TaNb2WSe8 (Imm2)

The starting structure is a calculated one, made by putting other elements into a structure from the Materials Project or the Crystallography Open Database and relaxing it with the learned potential PET-OMat.

VASP relaxed the cell in r2SCAN+rVV10, with PBE PAW potentials (Se, Nb_sv, Ta_pv, W_sv), a 450 eV cutoff, Gaussian smearing of 0.1 eV. A copy was also relaxed with rev-vdW-DF2 (VASP).

Computing times, on virtual CPUs of a shared Intel Xeon server
Method | k-points | One run
r2SCAN+rVV10 (VASP) | 9×9×9 | 6.2 min on 16 CPUs
rev-vdW-DF2 (VASP) | 9×9×9 | 3.8 min on 16 CPUs
r2SCAN-L (VASP) | 9×9×9 | 5.8 min on 12 CPUs
One run is the wall time to compute the 12-atom cell from scratch, at fixed geometry with those k-points, plus any analysis of its bands, orbitals and charges, which differs between methods.

The density of states is a broadened average over interpolated bands, and can be 20% or more from the value at the Fermi level itself.

Method | Formation energy (eV/atom) | Volume per atom (Å³) | Density of states within 0.4 eV of E_F (states/eV per atom)
r2SCAN+rVV10 | −0.868 | 21.69 | 0.57
rev-vdW-DF2 | −0.771 | 21.27 | 0.62

It has no band gap in r2SCAN+rVV10, and the states at the Fermi level are mainly Nb d and Se p. The tight-binding model GFN1-xTB disagrees on the volume per atom, giving 17.66 Å³.

The crystal is orthorhombic (Imm2). Its primitive cell in POSCAR format:
TaNb2WSe8
1.0
-3.4263 0 0
0 0 -5.9416
1.7131 -12.7827 -2.9708
Se Nb Ta W
8 2 1 1
Direct
0.9369 0.4032 0.8738
0.0631 0.277 0.1262
0.8155 0.8543 0.6309
0.1845 0.4852 0.3691
0.6844 0.9858 0.3689
0.3156 0.3546 0.6311
0.5655 0.7687 0.1309
0.4345 0.8996 0.8691
0.7501 0.2533 0.5001
0.2499 0.7534 0.4999
0 0.9951 0
0.5 0.5109 0